Relaxed structures: ZrSeS2

Sheets with different numbers of (001) layers were taken from layered ZrSeS2, stacked as in the bulk. Indices refer to the conventional cell of the ordered crystal (Pm). Each sheet stands free in vacuum, and its atoms and in-plane lattice relaxed.

ZrSeS2 (Pm), relaxed in rev-vdW-DF2 (Quantum ESPRESSO):
{"group": "Pm", "cell": {"a": 5.233, "b": 3.676, "c": 9.295, "beta": 97.41}, "sites": [["S", "1a", 0.1043, 0, 0.8141], ["S", "1b", 0.4756, 0.5, 0.177], ["S", "1b", 0.7631, 0.5, 0.5506], ["S", "1b", 0.8749, 0.5, 0.1719], ["Se", "1a", 0.2399, 0, 0.4414], ["Se", "1a", 0.5384, 0, 0.8444], ["Zr", "1a", 0.7175, 0, 0.3437], ["Zr", "1b", 0.2863, 0.5, 0.6569]]}

ZrSeS2 (Pm), relaxed in LDA (SIESTA):
{"group": "Pm", "cell": {"a": 5.119, "b": 3.633, "c": 9.146, "beta": 97.41}, "sites": [["S", "1a", 0.0929, 0, 0.8108], ["S", "1b", 0.4706, 0.5, 0.176], ["S", "1b", 0.764, 0.5, 0.5508], ["S", "1b", 0.8787, 0.5, 0.1696], ["Se", "1a", 0.2409, 0, 0.4412], ["Se", "1a", 0.5479, 0, 0.8508], ["Zr", "1a", 0.7177, 0, 0.3411], ["Zr", "1b", 0.2875, 0.5, 0.6597]]}

A sheet of ZrSeS2 (Pm), 1 layer, relaxed in r2SCAN+D3(BJ) (VASP):
8
Lattice="3.679 0 0 0 5.2494 0 0 0 19.2008" pbc="T T F"
Se 0 2.97 6.482
S 0 0.772 6.804
Zr 1.84 1.91 8.238
S 1.84 4.538 9.222
Se 0 1.926 10.215
Zr 0 4.548 11.116
S 1.84 0.33 12.673
S 1.84 3.518 12.673

A sheet of ZrSeS2 (Pm), 1 layer, relaxed in rev-vdW-DF2 (Quantum ESPRESSO):
8
Lattice="3.6769 0 0 0 5.2341 0 0 0 19.2008" pbc="T T F"
Se 0 2.97 6.466
S 0 0.742 6.813
Zr 1.838 1.908 8.232
S 1.838 4.528 9.215
Se 0 1.924 10.215
Zr 0 4.539 11.122
S 1.838 0.352 12.681
S 1.838 3.489 12.677

A sheet of ZrSeS2 (Pm), 1 layer, relaxed in LDA (SIESTA):
8
Lattice="3.6346 0 0 0 5.1161 0 0 0 19.2008" pbc="T T F"
Se 0 2.949 6.475
S 0 0.673 6.878
Zr 1.817 1.863 8.229
S 1.817 4.427 9.221
Se 0 1.884 10.209
Zr 0 4.439 11.124
S 1.817 0.371 12.648
S 1.817 3.385 12.64

A sheet of ZrSeS2 (Pm), 2 layers, relaxed in r2SCAN+D3(BJ) (VASP):
16
Lattice="3.678 0 0 0 5.2464 0 0 0 28.3914" pbc="T T F"
Se 0 2.967 6.475
S 0 0.769 6.799
Zr 1.839 1.907 8.232
S 1.839 4.534 9.213
Se 0 1.921 10.21
Zr 0 4.543 11.108
S 1.839 3.497 12.642
S 1.839 0.309 12.684
Se 0 4.194 15.721
S 0 1.989 15.97
Zr 1.839 3.099 17.437
S 1.839 0.48 18.417
Se 0 3.113 19.413
Zr 0 0.488 20.312
S 1.839 1.518 21.87
S 1.839 4.703 21.868

A sheet of ZrSeS2 (Pm), 2 layers, relaxed in rev-vdW-DF2 (Quantum ESPRESSO):
16
Lattice="3.6766 0 0 0 5.2336 0 0 0 28.3914" pbc="T T F"
Se 0 2.973 6.447
S 0 0.746 6.796
Zr 1.838 1.912 8.214
S 1.838 4.534 9.196
Se 0 1.929 10.199
Zr 0 4.544 11.104
S 1.838 3.477 12.637
S 1.838 0.339 12.687
Se 0 4.183 15.711
S 0 1.947 15.989
Zr 1.838 3.087 17.441
S 1.838 0.475 18.422
Se 0 3.103 19.425
Zr 0 0.484 20.329
S 1.838 1.531 21.888
S 1.838 4.668 21.885

A sheet of ZrSeS2 (Pm), 2 layers, relaxed in LDA (SIESTA):
16
Lattice="3.6342 0 0 0 5.1175 0 0 0 28.3914" pbc="T T F"
Se 0 2.919 6.534
S 0 0.643 6.938
Zr 1.817 1.833 8.289
S 1.817 4.4 9.279
Se 0 1.855 10.271
Zr 0 4.412 11.182
S 1.817 0.324 12.732
S 1.817 3.345 12.681
Se 0 4.16 15.627
S 0 1.878 15.989
Zr 1.817 3.053 17.361
S 1.817 0.501 18.349
Se 0 3.073 19.34
Zr 0 0.512 20.252
S 1.817 1.561 21.776
S 1.817 4.577 21.77
